Computed properties of Sr6Pt2Pd (P-31m)

The starting structure is a calculated one from the Alexandria database (agm005711112).

We optimised the atoms and lattice with plane-wave r2SCAN in our DFT code, keeping the symmetry. For comparison we relaxed it with PBEsol (our DFT code) and the machine-learned potential MACE-MPA-0.

Computing times, on virtual CPUs of a shared AMD EPYC server
Method | k-points | One run
r2SCAN (our DFT code) | 5×5×4 | 68 s on 1 CPU
r2SCAN (VASP) | 5×5×4 | not given
PBEsol (our DFT code) | 5×5×4 | 28 s on 1 CPU
r2SCAN (our DFT code, second run) | 5×5×4 | 32 s on 1 CPU
TASK (VASP) | 5×5×4 | not given
HSE06 (our DFT code) | 5×5×4 | 42 s on 6 CPUs
MACE-MPA-0 | n/a | under 1 s on 1 CPU
One run is the wall time to compute the 9-atom cell from scratch, at fixed geometry with those k-points, plus any analysis of its bands, orbitals and charges, which differs between methods.

The density of states is a broadened average over interpolated bands, and can be 20% or more from the value at the Fermi level itself.

data_Sr6Pt2Pd
_symmetry_space_group_name_H-M 'P-31m'
_symmetry_Int_Tables_number 162
_cell_length_a 7.423
_cell_length_b 7.423
_cell_length_c 7.133
_cell_angle_alpha 90
_cell_angle_beta 90
_cell_angle_gamma 120
loop_
_atom_site_label
_atom_site_fract_x
_atom_site_fract_y
_atom_site_fract_z
Sr1 0 0.335 0.2586
Pd1 0 0 0
Pt1 0.3333 0.6667 0.5

At 0 K, PBEsol finds no imaginary vibration at the zone centre.

Property | r2SCAN | PBEsol | MACE-MPA-0
Formation energy (eV/atom) | −0.605 | −0.508 | −0.591
Volume per atom (Å³) | 37.82 | 36.24 | 38.95
Bulk modulus (GPa) | n/a | 30 | 26
Density of states at E_F (states/eV per atom) | 0.46 | 0.50 | n/a
Shear modulus (GPa) | n/a | 13 | 12
Debye temperature from elasticity (K) | n/a | 157 | 153
Highest phonon at Γ (cm⁻¹) | n/a | 144 | 131

It has no band gap in r2SCAN. It has none in HSE06 either.